Relaxed structures: CuInS2

In CuInS2, one Cu atom in 8 was replaced by Co, Ag or Pb. All runs used one cell of 32 atoms, in which the atoms and the lattice relaxed.

Co substituting for Cu in CuInS2 (I-42d), 1 in 8, spin-polarized, relaxed in PBEsol (VASP):
{"group": "I-4", "cell": {"a": 7.774, "c": 21.967}, "sites": [["Co", "2d", 0, 0.5, 0.75], ["Cu", "2a", 0, 0, 0], ["Cu", "2b", 0, 0, 0.5], ["Cu", "2c", 0, 0.5, 0.25], ["Cu", "8g", 0.2478, 0.7484, 0.6258], ["In", "4e", 0, 0, 0.2494], ["In", "4f", 0, 0.5, 0.0012], ["In", "8g", 0.2488, 0.7496, 0.8746], ["S", "8g", 0.0159, 0.7652, 0.5622], ["S", "8g", 0.0159, 0.2657, 0.3125], ["S", "8g", 0.0172, 0.2739, 0.8105], ["S", "8g", 0.0176, 0.7679, 0.0634]]}

Ag substituting for Cu in CuInS2 (I-42d), 1 in 8, relaxed in PBEsol (VASP):
{"group": "I-4", "cell": {"a": 7.802, "c": 22.219}, "sites": [["Ag", "2d", 0, 0.5, 0.75], ["Cu", "2a", 0, 0, 0], ["Cu", "2b", 0, 0, 0.5], ["Cu", "2c", 0, 0.5, 0.25], ["Cu", "8g", 0.2416, 0.2533, 0.3774], ["In", "4e", 0, 0, 0.2498], ["In", "4f", 0, 0.5, 0.5032], ["In", "8g", 0.2459, 0.2537, 0.1239], ["S", "8g", 0.0145, 0.7688, 0.5633], ["S", "8g", 0.0155, 0.2661, 0.3121], ["S", "8g", 0.0157, 0.7619, 0.06], ["S", "8g", 0.0182, 0.25, 0.8185]]}

Pb substituting for Cu in CuInS2 (I-42d), 1 in 8, relaxed in PBEsol (VASP):
{"group": "I-4", "cell": {"a": 7.884, "c": 22.507}, "sites": [["Cu", "2a", 0, 0, 0], ["Cu", "2b", 0, 0, 0.5], ["Cu", "2c", 0, 0.5, 0.25], ["Cu", "8g", 0.2338, 0.2541, 0.3795], ["In", "4e", 0, 0, 0.252], ["In", "4f", 0, 0.5, 0.507], ["In", "8g", 0.2348, 0.7386, 0.3802], ["Pb", "2d", 0, 0.5, 0.75], ["S", "8g", 0.0132, 0.7722, 0.5636], ["S", "8g", 0.0156, 0.2264, 0.8275], ["S", "8g", 0.0165, 0.272, 0.3124], ["S", "8g", 0.0195, 0.758, 0.0566]]}
